Relaxed structures: Zr2Ti2C3

In Zr2Ti2C3, every C atom was replaced by B, Si or Ge. Each began in the structure of Zr2Ti2C3, and the atoms and the lattice relaxed within its symmetry.

Zr2Ti2B3 (C2/m), relaxed in PBEsol (VASP):
{"group": "C2/m", "cell": {"a": 10.883, "b": 3.415, "c": 5.54, "beta": 101.62}, "sites": [["B", "2a", 0, 0, 0], ["B", "4i", 0.245, 0.5, 0.2679], ["Ti", "4i", 0.1326, 0, 0.362], ["Zr", "4i", 0.122, 0.5, 0.8556]]}

Zr2Ti2Si3 (C2/m), relaxed in PBEsol (VASP):
{"group": "C2/m", "cell": {"a": 9.883, "b": 3.633, "c": 6.989, "beta": 111.92}, "sites": [["Si", "2a", 0, 0, 0], ["Si", "4i", 0.1707, 0.5, 0.2108], ["Ti", "4i", 0.1231, 0, 0.434], ["Zr", "4i", 0.1271, 0.5, 0.7948]]}

Zr2Ti2Ge3 (C2/m), relaxed in PBEsol (VASP):
{"group": "C2/m", "cell": {"a": 11.736, "b": 3.856, "c": 6.113, "beta": 99.37}, "sites": [["Ge", "2a", 0, 0, 0], ["Ge", "4i", 0.2373, 0.5, 0.2601], ["Ti", "4i", 0.1227, 0, 0.3794], ["Zr", "4i", 0.121, 0.5, 0.8463]]}

Zr2Ti2B3 (C2/m), held on the lattice of Zr2Ti2C3, relaxed in r2SCAN (VASP):
{"group": "C2/m", "cell": {"a": 10.861, "b": 3.259, "c": 5.481, "beta": 104.37}, "sites": [["B", "2a", 0, 0, 0], ["B", "4i", 0.2463, 0.5, 0.2639], ["Ti", "4i", 0.1332, 0, 0.363], ["Zr", "4i", 0.1196, 0.5, 0.8496]]}

Zr2Ti2B3 (C2/m), held on the lattice of Zr2Ti2C3, relaxed in PBEsol (VASP):
{"group": "C2/m", "cell": {"a": 10.761, "b": 3.231, "c": 5.435, "beta": 104.21}, "sites": [["B", "2a", 0, 0, 0], ["B", "4i", 0.2451, 0.5, 0.2635], ["Ti", "4i", 0.1316, 0, 0.365], ["Zr", "4i", 0.1196, 0.5, 0.8487]]}
